Crystal record: CdHgZn6Te8 (P3m1)

This crystal was built from CdHgZn6S8 (P3m1; itself made from ZnS by substitution) by replacing S by Te.

We optimised the atoms and lattice with plane-wave r2SCAN in our DFT code, keeping the symmetry. We then ran the hybrid HSE06 (VASP) on the result.

Computing times, on virtual CPUs of a shared AMD EPYC server
Method | k-points | One run
r2SCAN (our DFT code) | 7×7×1 | 69 s on 2 CPUs
HSE06 (VASP) | 4×4×1 | not given
DD-r2SCANH (our DFT code) | 4×4×1 | 68 s on 4 CPUs
One run is the wall time to compute the 16-atom cell from scratch, at fixed geometry with those k-points, plus any analysis of its bands, orbitals and charges, which differs between methods. One run of DD-r2SCANH (our DFT code) leaves out the run for its permittivity.

Spin-orbit coupling is left out of the properties listed below, though the crystal holds Hg and Te. For the thermal conductivity, force constants were fitted to randomly displaced supercells, with k-meshes of their own, for the phonons' Boltzmann equation with three-phonon, four-phonon and isotope scattering. The crystal is perfect, ordered and at its 0 K volume, and conduction and scattering by electrons are left out. With r2SCAN or PBEsol, half of about 90 measured crystals came within a fifth and nine in ten within a factor of 2, not counting the softest and most anharmonic, for which no value is given. Heat that tunnels between modes is added, by Wigner's formula. A random alloy can conduct several times less than an ordered one, and tens of times less if its masses differ widely. A learned potential lacks long-range dipole forces, and is typically 10 to 25% from DFT.

Trigonal, P3m1 (No. 156), with a = 4.388 Å, c = 28.975 Å
Te 1c (2/3, 1/3, 0.4563), 1b (1/3, 2/3, 0.2146), 1a (0, 0, 0.3355), 1a (0, 0, 0.0933), 1c (2/3, 1/3, 0.9724), 1b (1/3, 2/3, 0.7305), 1a (0, 0, 0.8510), 1a (0, 0, 0.5928)
Zn 1c (2/3, 1/3, 0.3649), 1b (1/3, 2/3, 0.1229), 1a (0, 0, 0.2443), 1a (0, 0, 0.0020), 1c (2/3, 1/3, 0.8807), 1a (0, 0, 0.7595)
Cd 1a (0, 0, 0.4959)
Hg 1b (1/3, 2/3, 0.6335)

Property | Method and value
Band gap (eV) | r2SCAN gives 0.89, HSE06 gives 1.30
Formation energy (eV/atom) | r2SCAN gives −0.500
Volume per atom (Å³) | r2SCAN gives 30.19
Mean lattice thermal conductivity at 300 K (W/(m K)) | r2SCAN gives 2.63

In r2SCAN the gap is direct; the valence edge is mainly Te p; the conduction edge is mainly Zn s and Te s. The machine-learned potential PET-MAD-S 1.6 disagrees on the mean lattice thermal conductivity at 300 K, giving 3.75 W/(m K). Local-orbital LDA in the program SIESTA disagrees on the band gap, giving 0.35 eV.

At 0 K, r2SCAN finds no imaginary vibration at the zone centre.